Cubic Mn3Si from first principles

Mn3Si was built from Ni3Ge (Pm-3m) by replacing Ge by Si, then replacing Ni by Mn.

PBEsol: plane-wave DFT (VASP), gave the structure
PET-OMat-S: machine-learned potential, relaxed for itself
LAK: meta-GGA DFT (VASP), relaxed for itself
PBE: plane-wave DFT (GPAW), relaxed for itself

Computing times, on virtual CPUs of a shared server
Method | k-points | One run
PBEsol (VASP) | 11×11×11 | not given
PBE (GPAW) | 11×11×11 | 1.7 min on 2 CPUs
LAK (VASP) | 11×11×11 | not given
PET-OMat-S | n/a | under 1 s on 1 CPU
One run is the wall time to compute the 4-atom cell from scratch, at fixed geometry with those k-points, plus any analysis of its bands, orbitals and charges, which differs between methods.

The density of states is a broadened average over interpolated bands, and can be 20% or more from the value at the Fermi level itself. The formation energy's elemental references include antiferromagnetic fcc Mn. Bulk Mn3Si was computed with parallel spins. At its relaxed geometry under PBEsol, the lower of two antiparallel starts ends about 20 meV per magnetic atom higher, and no other order was tried.

data_Mn3Si
_symmetry_space_group_name_H-M 'Pm-3m'
_symmetry_Int_Tables_number 221
_cell_length_a 3.538
_cell_length_b 3.538
_cell_length_c 3.538
_cell_angle_alpha 90
_cell_angle_beta 90
_cell_angle_gamma 90
loop_
_atom_site_label
_atom_site_fract_x
_atom_site_fract_y
_atom_site_fract_z
Mn1 0 0.5 0.5
Si1 0 0 0

Property | Method and value
Formation energy (eV/atom) | PBEsol gives −0.256, PET-OMat-S gives −0.313, PBE gives −0.210
Spin moment per atom (μB) | PBEsol gives 1.20, LAK gives 2.73, PBE gives 1.24
Volume per atom (Å³) | PBEsol gives 11.08, PET-OMat-S gives 11.66, PBE gives 11.58
Bulk modulus (GPa) | PBEsol gives 235, PET-OMat-S gives 106
Density of states at E_F (states/eV per atom) | PBEsol gives 1.01, LAK gives 1.01, PBE gives 1.05
Shear modulus (GPa) | PBEsol gives 76, PET-OMat-S gives 68

It has no band gap in PBEsol, and the states at the Fermi level are mainly Mn d.

A sample of this composition has been made, with a cell that fits Fm-3m (Pfleiderer et al., 2002).

At 0 K, PBEsol finds no imaginary vibration at the zone centre.